Relaxed structures: TaNbCN

One point defect at a time was put into strained TaNbCN: C-on-N antisite; Nb vacancy. The perfect cell has 32 atoms. Its lattice was held, and the atoms relaxed.

TaNbCN (P63mc), under -0.8% of biaxial strain in the (0001) plane, relaxed in PBEsol (VASP):
{"group": "P6_3mc", "cell": {"a": 3.076, "c": 10.598}, "sites": [["C", "2a", 0, 0, 0.0014], ["N", "2b", "1/3", "2/3", 0.2467], ["Nb", "2b", "1/3", "2/3", 0.8867], ["Ta", "2b", "1/3", "2/3", 0.6152]]}

A neutral C-on-N antisite in TaNbCN (P63mc), under -0.8% of biaxial strain in the (0001) plane, 32-atom cell, relaxed in PBEsol (VASP):
{"group": "P3m1", "cell": {"a": 6.152, "c": 10.598}, "sites": [["C", "1a", 0, 0, 0.2489], ["C", "1c", "2/3", "1/3", 0.0012], ["C", "1c", "2/3", "1/3", 0.5015], ["C", "3d", 0.1666, 0.3333, 0.5015], ["C", "3d", 0.1667, 0.3333, 0.0012], ["N", "1b", "1/3", "2/3", 0.7471], ["N", "3d", 0, 0.5, 0.2467], ["N", "3d", 0.3336, 0.1668, 0.7466], ["Nb", "1a", 0, 0, 0.8866], ["Nb", "1b", "1/3", "2/3", 0.3868], ["Nb", "3d", 0.001, 0.5005, 0.8865], ["Nb", "3d", 0.3305, 0.1653, 0.386], ["Ta", "1a", 0, 0, 0.6151], ["Ta", "1b", "1/3", "2/3", 0.1151], ["Ta", "3d", 0.0004, 0.5002, 0.615], ["Ta", "3d", 0.3312, 0.1656, 0.1156]]}

A neutral Nb vacancy in TaNbCN (P63mc), under -0.8% of biaxial strain in the (0001) plane, 32-atom cell, relaxed in PBEsol (VASP):
{"group": "P3m1", "cell": {"a": 6.152, "c": 10.598}, "sites": [["C", "1c", "2/3", "1/3", 0.4995], ["C", "1c", "2/3", "1/3", 0.9995], ["C", "3d", 0.1634, 0.3268, 0.505], ["C", "3d", 0.1639, 0.3278, 0.9964], ["N", "1a", 0, 0, 0.2468], ["N", "1b", "1/3", "2/3", 0.7481], ["N", "3d", 0.002, 0.501, 0.2463], ["N", "3d", 0.3465, 0.1733, 0.7415], ["Nb", "1b", "1/3", "2/3", 0.3897], ["Nb", "3d", 0.0071, 0.5036, 0.8876], ["Nb", "3d", 0.3314, 0.1657, 0.3877], ["Ta", "1a", 0, 0, 0.6335], ["Ta", "1b", "1/3", "2/3", 0.1223], ["Ta", "3d", 0.3257, 0.1629, 0.1117], ["Ta", "3d", 0.502, 0.004, 0.6151]]}
